Gd6MoO12 (R-3)

The starting structure is a guess, made by putting other elements into another crystal's structure, and relaxing or resizing it with learned potentials.

Method
Our DFT code relaxed the cell in PBEsol, with our DFT code's soft PAW datasets, plane waves to 420 eV, Gaussian smearing of 0.02 eV. A copy was also relaxed with the machine-learned potential PET-OMat-S.

Computing times, on virtual CPUs of a shared Intel Xeon server
Method | k-points | One run
PBEsol (our DFT code) | 3×3×3 | 66 s on 2 CPUs
r2SCAN (VASP) | 3×3×3 | not given
MVS (VASP) | 3×3×3 | not given
revM06 (VASP) | 2×2×2 | not given
HSE06 (our DFT code) | 2×2×2 | 1.8 min on 2 CPUs
HSE06 (VASP) | 2×2×2 | not given
PET-OMat-S | n/a | under 1 s on 1 CPU
One run is the wall time to compute the 19-atom cell from scratch, at fixed geometry with those k-points, plus any analysis of its bands, orbitals and charges, which differs between methods.

PBEsol often misses the gap of magnetic compounds like this one. PBEsol: Without U the 4f levels lie too near the Fermi level. Bulk Gd6MoO12 was computed with parallel spins. At its relaxed geometry under PBEsol, the lower of two antiparallel starts ends within 15 meV per magnetic atom, so the true order is left open.

Properties
Method | Formation energy (eV/atom) | Bulk modulus (GPa) | Shear modulus (GPa)
PBEsol | −3.284 | 148 | 65
PET-OMat-S | n/a | 134 | 62

Experiment
A sample of this composition has been made, with a cell that fits Fm-3m (Shlyakhtina et al., 2017).

Stability
At 0 K, PBEsol finds no imaginary vibration at the zone centre.

Structure
The crystal is trigonal, R-3 (No. 148, hexagonal axes), with a = 9.811 Å, c = 9.412 Å. Its sites are O 18f (0.1090, 0.6319, 0.068), 18f (0.1824, 0.0393, 0.111); Mo 3a (0, 0, 0); Gd 18f (0.1212, 0.4097, 0.022). Gd has 7 O at 2.21 to 2.66 Å; Mo has 6 O at 1.94 Å.